Computed properties of LaTaN2Te (P4mm)

This crystal was built from LaTaN2S (P4mm) by replacing S by Te.

Method
Structure relaxed by r2SCAN in the program VASP. Also run on that structure: the hybrid HSE06 (VASP). Relaxed separately: PBEsol (VASP) and the machine-learned potential PET-OMat-S.

Computing times, on virtual CPUs of a shared Intel Xeon server
Method | k-points | One run
r2SCAN (VASP) | 6×6×4 | not given
PBEsol (VASP) | 6×6×4 | not given
MS2 (GPAW) | 6×6×4 | 6.4 min on 2 CPUs
SCAN+rVV10 (VASP) | 6×6×4 | not given
HSE06 (VASP) | 4×4×3 | not given
Hartree-Fock (VASP) | 4×4×3 | not given
PET-OMat-S | n/a | under 1 s on 1 CPU
One run is the wall time to compute the 5-atom cell from scratch, at fixed geometry with those k-points, plus any analysis of its bands, orbitals and charges, which differs between methods.

Spin-orbit coupling is left out of the properties listed below, though the crystal holds Te.

Structure
{"space_group": "P4mm (No. 99)", "abc_angstrom": [4.007, 4.007, 6.483], "angles": [90, 90, 90], "sites": [["N", "2c", 0, 0.5, 0.2452], ["Te", "1b", 0.5, 0.5, 0.7406], ["La", "1a", 0, 0, 0.0302], ["Ta", "1b", 0.5, 0.5, 0.3262]]}

La has 4 N at 2.44 Å; Ta has 4 N at 2.07 and 1 Te at 2.69 Å.

Stability
At 0 K, r2SCAN finds it unstable, with imaginary vibration at the zone centre (down to 28i cm⁻¹), though PBEsol finds no imaginary vibration at the zone centre.

Properties
Property | r2SCAN | HSE06 | PBEsol | PET-OMat-S
Band gap (eV) | 0.23 | 0.55 | 0.00 | n/a
Formation energy (eV/atom) | −1.434 | n/a | −1.272 | −1.252
Volume per atom (Å³) | 20.81 | n/a | 20.30 | 20.93
Bulk modulus (GPa) | n/a | n/a | 109 | 106
Shear modulus (GPa) | n/a | n/a | 38 | 44
Debye temperature from elasticity (K) | n/a | n/a | 272 | 291

Hartree-Fock typically makes a semiconductor's gap 5.9 eV too wide. Hartree-Fock in the program VASP disagrees on the band gap, giving 5.82 eV.